Relaxed structures: CoPtNiSi3

A uniaxial stress strained CoPtNiSi3 along [100]. Positive strain is tensile. Indices refer to the conventional cell of the ordered crystal (Pmm2). On the tetragonal axes of the simpler crystal in which Co and Ni aren't told apart, [100] is of the type <100>. The atoms and the rest of the lattice relaxed, so that the only stress is the imposed one.

CoPtNiSi3 (Pmm2), unstable to distortion according to a learned potential, relaxed in r2SCAN+rVV10:
{"group": "Pmm2", "cell": {"a": 3.725, "b": 3.786, "c": 5.703}, "sites": [["Co", "1d", 0.5, 0.5, 0.5308], ["Ni", "1a", 0, 0, 0.9704], ["Pt", "1b", 0, 0.5, 0.2468], ["Si", "1b", 0, 0.5, 0.7511], ["Si", "1c", 0.5, 0, 0.2606], ["Si", "1c", 0.5, 0, 0.7404]]}

CoPtNiSi3 (Pmm2), -1.2% uniaxial strain along [100], relaxed in r2SCAN:
{"group": "Pmm2", "cell": {"a": 3.683, "b": 3.808, "c": 5.769}, "sites": [["Co", "1d", 0.5, 0.5, 0.5314], ["Ni", "1a", 0, 0, 0.9696], ["Pt", "1b", 0, 0.5, 0.2425], ["Si", "1b", 0, 0.5, 0.7549], ["Si", "1c", 0.5, 0, 0.266], ["Si", "1c", 0.5, 0, 0.7356]]}

CoPtNiSi3 (Pmm2), -1.2% uniaxial strain along [100], relaxed in PBEsol:
{"group": "Pmm2", "cell": {"a": 3.696, "b": 3.802, "c": 5.719}, "sites": [["Co", "1d", 0.5, 0.5, 0.5308], ["Ni", "1a", 0, 0, 0.9705], ["Pt", "1b", 0, 0.5, 0.2446], ["Si", "1b", 0, 0.5, 0.7542], ["Si", "1c", 0.5, 0, 0.2625], ["Si", "1c", 0.5, 0, 0.7375]]}

CoPtNiSi3 (Pmm2), -1.2% uniaxial strain along [100], relaxed in r2SCAN+rVV10:
{"group": "Pmm2", "cell": {"a": 3.68, "b": 3.803, "c": 5.743}, "sites": [["Co", "1d", 0.5, 0.5, 0.531], ["Ni", "1a", 0, 0, 0.9701], ["Pt", "1b", 0, 0.5, 0.2428], ["Si", "1b", 0, 0.5, 0.7549], ["Si", "1c", 0.5, 0, 0.2651], ["Si", "1c", 0.5, 0, 0.7361]]}

CoPtNiSi3 (Pmm2), -2.4% uniaxial strain along [100], relaxed in r2SCAN:
{"group": "Pmm2", "cell": {"a": 3.639, "b": 3.818, "c": 5.826}, "sites": [["Co", "1d", 0.5, 0.5, 0.5319], ["Ni", "1a", 0, 0, 0.969], ["Pt", "1b", 0, 0.5, 0.2387], ["Si", "1b", 0, 0.5, 0.7583], ["Si", "1c", 0.5, 0, 0.2702], ["Si", "1c", 0.5, 0, 0.7318]]}

CoPtNiSi3 (Pmm2), -2.4% uniaxial strain along [100], relaxed in PBEsol:
{"group": "Pmm2", "cell": {"a": 3.651, "b": 3.818, "c": 5.762}, "sites": [["Co", "1d", 0.5, 0.5, 0.5311], ["Ni", "1a", 0, 0, 0.9703], ["Pt", "1b", 0, 0.5, 0.241], ["Si", "1b", 0, 0.5, 0.758], ["Si", "1c", 0.5, 0, 0.2661], ["Si", "1c", 0.5, 0, 0.7336]]}

CoPtNiSi3 (Pmm2), -2.4% uniaxial strain along [100], relaxed in r2SCAN+rVV10:
{"group": "Pmm2", "cell": {"a": 3.635, "b": 3.814, "c": 5.796}, "sites": [["Co", "1d", 0.5, 0.5, 0.5314], ["Ni", "1a", 0, 0, 0.9696], ["Pt", "1b", 0, 0.5, 0.2391], ["Si", "1b", 0, 0.5, 0.7584], ["Si", "1c", 0.5, 0, 0.2692], ["Si", "1c", 0.5, 0, 0.7323]]}

CoPtNiSi3 (Pmm2), -3.6% uniaxial strain along [100], relaxed in r2SCAN:
{"group": "Pmm2", "cell": {"a": 3.594, "b": 3.822, "c": 5.894}, "sites": [["Co", "1d", 0.5, 0.5, 0.5325], ["Ni", "1a", 0, 0, 0.9684], ["Pt", "1b", 0, 0.5, 0.235], ["Si", "1b", 0, 0.5, 0.7613], ["Si", "1c", 0.5, 0, 0.2742], ["Si", "1c", 0.5, 0, 0.7286]]}

CoPtNiSi3 (Pmm2), -3.6% uniaxial strain along [100], relaxed in PBEsol:
{"group": "Pmm2", "cell": {"a": 3.606, "b": 3.827, "c": 5.819}, "sites": [["Co", "1d", 0.5, 0.5, 0.5317], ["Ni", "1a", 0, 0, 0.9698], ["Pt", "1b", 0, 0.5, 0.2373], ["Si", "1b", 0, 0.5, 0.7615], ["Si", "1c", 0.5, 0, 0.2697], ["Si", "1c", 0.5, 0, 0.73]]}

CoPtNiSi3 (Pmm2), -3.6% uniaxial strain along [100], relaxed in r2SCAN+rVV10:
{"group": "Pmm2", "cell": {"a": 3.591, "b": 3.82, "c": 5.862}, "sites": [["Co", "1d", 0.5, 0.5, 0.5321], ["Ni", "1a", 0, 0, 0.969], ["Pt", "1b", 0, 0.5, 0.2354], ["Si", "1b", 0, 0.5, 0.7615], ["Si", "1c", 0.5, 0, 0.2732], ["Si", "1c", 0.5, 0, 0.7289]]}

CoPtNiSi3 (Pmm2), -3.6% uniaxial strain along [100], other dimensions held, relaxed in r2SCAN:
{"group": "Pmm2", "cell": {"a": 3.594, "b": 3.791, "c": 5.73}, "sites": [["Co", "1d", 0.5, 0.5, 0.5314], ["Ni", "1a", 0, 0, 0.9698], ["Pt", "1b", 0, 0.5, 0.2384], ["Si", "1b", 0, 0.5, 0.7596], ["Si", "1c", 0.5, 0, 0.2692], ["Si", "1c", 0.5, 0, 0.7316]]}

CoPtNiSi3 (Pmm2), -3.6% uniaxial strain along [100], other dimensions held, relaxed in PBEsol:
{"group": "Pmm2", "cell": {"a": 3.606, "b": 3.781, "c": 5.687}, "sites": [["Co", "1d", 0.5, 0.5, 0.5307], ["Ni", "1a", 0, 0, 0.9707], ["Pt", "1b", 0, 0.5, 0.2406], ["Si", "1b", 0, 0.5, 0.7588], ["Si", "1c", 0.5, 0, 0.2658], ["Si", "1c", 0.5, 0, 0.7334]]}

CoPtNiSi3 (Pmm2), -3.6% uniaxial strain along [100], other dimensions held, relaxed in r2SCAN+rVV10:
{"group": "Pmm2", "cell": {"a": 3.591, "b": 3.787, "c": 5.702}, "sites": [["Co", "1d", 0.5, 0.5, 0.531], ["Ni", "1a", 0, 0, 0.9703], ["Pt", "1b", 0, 0.5, 0.2387], ["Si", "1b", 0, 0.5, 0.7597], ["Si", "1c", 0.5, 0, 0.2684], ["Si", "1c", 0.5, 0, 0.7319]]}
